Trigonal YTaC2 from first principles

YTaC2 was derived from ScNbC2 (R-3m; itself made from TiC by substitution) by replacing Sc by Y, then replacing Nb by Ta.

Method
Our DFT code relaxed the cell in PBEsol, with our DFT code's soft PAW datasets, plane waves to 420 eV, Gaussian smearing of 0.1 eV. A copy was also relaxed with r2SCAN+SOC (our DFT code), the machine-learned potential PET-MAD-S 1.6 and LDA (GPAW).

Computing times, on virtual CPUs of a shared Intel Xeon (Granite Rapids) server
Method | k-points | One run
PBEsol (our DFT code) | 12×12×12 | 31 s on 1 CPU
LDA (GPAW) | 12×12×12 | not given
r2SCAN+SOC (our DFT code) | 12×12×12 | 2 min on 2 CPUs
PET-MAD-S 1.6 | n/a | under 1 s on 1 CPU
One run is the wall time to compute the 4-atom cell from scratch, at fixed geometry with those k-points, plus any analysis of its bands, orbitals and charges, which differs between methods.

The density of states is a broadened average over interpolated bands, and can be 20% or more from the value at the Fermi level itself. The formation energy's elemental references include diamond-cubic C. The Fermi velocity is from interpolated bands, which at times puts it 10 to 20% too low.

Structure
The crystal is trigonal (R-3m). Its primitive cell in POSCAR format:
YTaC2
1.0
1.6353 0.9442 5.5435
-1.6353 0.9442 5.5435
0 -1.8883 5.5435
C Y Ta
2 1 1
Direct
0.7608 0.7608 0.7608
0.2392 0.2392 0.2392
0 0 0
0.5 0.5 0.5

Properties
Property | Method and value
Formation energy (eV/atom) | PBEsol gives −0.575, r2SCAN+SOC gives −0.694, PET-MAD-S 1.6 gives −0.626, LDA gives −0.589
Volume per atom (Å³) | PBEsol gives 12.84, r2SCAN+SOC gives 13.14, PET-MAD-S 1.6 gives 13.29, LDA gives 12.53
Bulk modulus (GPa) | PBEsol gives 225, PET-MAD-S 1.6 gives 188
Density of states at E_F (states/eV per atom) | PBEsol gives 0.17, r2SCAN+SOC gives 0.14, LDA gives 0.17
Shear modulus (GPa) | PBEsol gives 162, PET-MAD-S 1.6 gives 142
Debye temperature from elasticity (K) | PBEsol gives 580, PET-MAD-S 1.6 gives 545
Highest phonon at Γ (cm⁻¹) | PBEsol gives 676, PET-MAD-S 1.6 gives 647
Mean Fermi velocity (10⁵ m/s) | PBEsol gives 5.7, LDA gives 5.6

It has no band gap in PBEsol.

Stability
At 0 K, PBEsol finds no imaginary vibration at the zone centre.